Relaxed structures: TiCo3

The outermost plane of Ti on both faces of a (0001) film of TiCo3 was replaced by Mn, Ta or Pt. The film has 16 atoms in its cell. They relaxed, at the in-plane lattice that an earlier step gave it.

A (0001) film of TiCo3, about 8 Å thick, spin-polarized, relaxed in PBEsol:
16
Lattice="5.0439 0 0 -2.5219 4.3681 0 0 0 19.1183" pbc="T T F"
Co 0 1.449 6.533
Co -1.267 3.644 6.533
Co 1.267 3.644 6.533
Ti 2.522 1.456 6.587
Co 1.222 0.706 8.509
Co 3.822 0.706 8.509
Co 2.522 2.957 8.509
Ti 0 2.912 8.591
Ti 2.522 1.456 10.528
Co 0 1.411 10.609
Co -1.3 3.662 10.609
Co 1.3 3.662 10.609
Ti 0 2.912 12.532
Co 1.255 0.724 12.585
Co 3.789 0.724 12.585
Co 2.522 2.919 12.585

A (0001) film of TiCo3, about 8 Å thick, with Mn for the outermost Ti, spin-polarized, relaxed in PBEsol:
16
Lattice="5.0439 0 0 -2.5219 4.3681 0 0 0 19.0536" pbc="T T F"
Co 0 1.433 6.522
Co -1.281 3.652 6.522
Co 1.281 3.652 6.522
Mn 2.522 1.456 6.673
Co 1.234 0.713 8.481
Co 3.81 0.713 8.481
Ti 0 2.912 8.54
Co 2.522 2.943 8.481
Ti 2.522 1.456 10.513
Co 0 1.425 10.573
Co -1.288 3.656 10.573
Co 1.288 3.656 10.573
Mn 0 2.912 12.381
Co 1.241 0.717 12.531
Co 3.803 0.717 12.531
Co 2.522 2.935 12.531

A (0001) film of TiCo3, about 8 Å thick, with Ta for the outermost Ti, spin-polarized, relaxed in PBEsol:
16
Lattice="5.0439 0 0 -2.5219 4.3681 0 0 0 19.0536" pbc="T T F"
Co 0 1.449 6.475
Ta 2.522 1.456 6.544
Co -1.267 3.644 6.475
Co 1.267 3.644 6.475
Co 1.215 0.701 8.48
Co 3.829 0.701 8.48
Ti 0 2.912 8.546
Co 2.522 2.965 8.48
Ti 2.522 1.456 10.508
Co 0 1.403 10.574
Co -1.307 3.667 10.574
Co 1.307 3.667 10.574
Ta 0 2.912 12.51
Co 1.255 0.725 12.578
Co 3.789 0.725 12.578
Co 2.522 2.919 12.578

A (0001) film of TiCo3, about 8 Å thick, with Pt for the outermost Ti, spin-polarized, relaxed in PBEsol (doubtful):
16
Lattice="5.0439 0 0 -2.5219 4.3681 0 0 0 19.0536" pbc="T T F"
Co 0 1.429 6.501
Pt 2.522 1.456 6.484
Co -1.284 3.653 6.501
Co 1.284 3.653 6.501
Co 1.232 0.711 8.488
Co 3.812 0.711 8.488
Ti 0 2.912 8.501
Co 2.522 2.945 8.488
Co 0 1.423 10.566
Ti 2.522 1.456 10.553
Co -1.29 3.657 10.566
Co 1.29 3.657 10.566
Co 1.238 0.715 12.552
Co 3.806 0.715 12.552
Pt 0 2.912 12.57
Co 2.522 2.939 12.552
